Computed properties of HfCuSn (Pnma)

HfCuSn was derived from HfCuSi (Pnma) by replacing Si by Sn.

r2SCAN: meta-GGA DFT (VASP), gave the structure
PBEsol: plane-wave DFT (VASP), relaxed for itself
SevenNet-0: machine-learned potential, relaxed for itself

Computing times, on virtual CPUs of a shared AMD EPYC server
Method | k-points | One run
r2SCAN (VASP) | 5×8×4 | 3.8 min on 16 CPUs
PBEsol (VASP) | 5×8×4 | 3.9 min on 4 CPUs
MS-B86bl (VASP) | 5×8×4 | 6.6 min on 12 CPUs
rSCAN (VASP) | 5×8×4 | 5.1 min on 12 CPUs
SevenNet-0 | n/a | under 1 s on 1 CPU
One run is the wall time to compute the 12-atom cell from scratch, at fixed geometry with those k-points, plus any analysis of its bands, orbitals and charges, which differs between methods.

Optical values are for the mean permittivity over polarisations, from direct transitions, broadened by 0.1 eV or more, and lack excitons, local fields and phonons. They have a k-mesh of their own (8×12×6), which can leave them a few per cent off. Free electrons have Gaussian fillings of 0.2 eV here, and an assumed damping of 0.1 eV. In tests on known metals, the reflectance of orange or red light was typically 5 points off, but up to 30 in coloured ones such as copper and gold. In tests on known crystals, the index and extinction at 193 nm were typically 0.1 off, and at times 0.6. The density of states is a broadened average over interpolated bands, and can be 20% or more from the value at the Fermi level itself.

data_HfCuSn
_symmetry_space_group_name_H-M 'Pnma'
_symmetry_Int_Tables_number 62
_cell_length_a 6.499
_cell_length_b 4.346
_cell_length_c 7.713
_cell_angle_alpha 90
_cell_angle_beta 90
_cell_angle_gamma 90
loop_
_atom_site_label
_atom_site_fract_x
_atom_site_fract_y
_atom_site_fract_z
Sn1 0.2746 0.25 0.0857
Cu1 0.1973 0.25 0.4128
Hf1 0.0001 0.25 0.7806

Property | r2SCAN | PBEsol | SevenNet-0
Formation energy (eV/atom) | −0.286 | −0.331 | −0.272
Volume per atom (Å³) | 18.15 | 17.80 | 18.56
Reflectance at 589 nm (%) | 47.4 | 47.7 | n/a
Refractive index at 589 nm | 3.44 | 3.51 | n/a
Extinction coefficient at 193 nm | 2.56 | 2.67 | n/a
Bulk modulus (GPa) | n/a | n/a | 109
Density of states within 0.4 eV of E_F (states/eV per atom) | 0.37 | 0.39 | n/a

It has no band gap in r2SCAN.

A sample of this composition has been made, with a cell that fits P63mc (Romaka et al., 2024).

At 0 K, SevenNet-0 finds no imaginary vibration in a supercell of 48 atoms.